Relaxed structures: SrCuNiAs2

Films of SrCuNiAs2 with (100) faces were cut to different thicknesses. Each has the bulk's composition, and bare surfaces. The in-plane lattice was held at the bulk's, and all atoms relaxed.

SrCuNiAs2 (I-4m2), relaxed in PBEsol (GPAW):
{"group": "I-4m2", "cell": {"a": 4.138, "c": 10.332}, "sites": [["As", "4e", 0, 0, 0.3685], ["Cu", "2c", 0, 0.5, 0.25], ["Ni", "2d", 0, 0.5, 0.75], ["Sr", "2a", 0, 0, 0]]}

The (100) surface of SrCuNiAs2 (I-4m2), 4.1 Å film, relaxed in PBEsol (GPAW):
10
Lattice="4.1382 0 0 0 10.3321 0 0 0 15.0692" pbc="T T F"
As 2.069 1.197 6.008
Cu 0 2.34 6.328
Sr 2.069 5.506 6.633
As 2.069 8.854 6.74
Ni 0 7.935 7.355
Ni 2.069 2.768 7.714
As 0 3.688 8.329
Sr 0 0.34 8.436
Cu 2.069 7.506 8.741
As 0 6.363 9.062

The (100) surface of SrCuNiAs2 (I-4m2), 6.2 Å film, relaxed in PBEsol (GPAW):
15
Lattice="4.1382 0 0 0 10.3321 0 0 0 17.1384" pbc="T T F"
As 2.069 8.938 6.314
As 2.069 1.261 6.425
Sr 2.069 5.29 6.567
Cu 0 2.323 6.658
Ni 0 7.974 6.741
Ni 2.069 2.512 8.569
As 0 3.733 8.569
As 0 6.584 8.569
Cu 2.069 7.931 8.569
Sr 0 10.326 8.569
Ni 0 7.974 10.397
Cu 0 2.323 10.481
Sr 2.069 5.29 10.571
As 2.069 1.261 10.713
As 2.069 8.938 10.824

The (100) surface of SrCuNiAs2 (I-4m2), 8.3 Å film, relaxed in PBEsol (GPAW):
20
Lattice="4.1382 0 0 0 10.3321 0 0 0 19.2076" pbc="T T F"
As 2.069 1.225 6.232
As 2.069 8.852 6.332
Sr 2.069 5.411 6.595
Cu 0 2.244 6.665
Ni 0 7.929 6.882
Ni 2.069 2.558 8.247
As 0 3.794 8.434
Cu 2.069 7.882 8.578
Sr 0 10.306 8.582
As 0 6.627 8.749
As 2.069 1.461 10.458
Cu 0 2.716 10.63
Sr 2.069 5.14 10.626
As 2.069 8.96 10.773
Ni 0 7.724 10.961
Ni 2.069 2.763 12.326
Cu 2.069 7.41 12.543
Sr 0 0.245 12.613
As 0 3.685 12.876
As 0 6.391 12.975
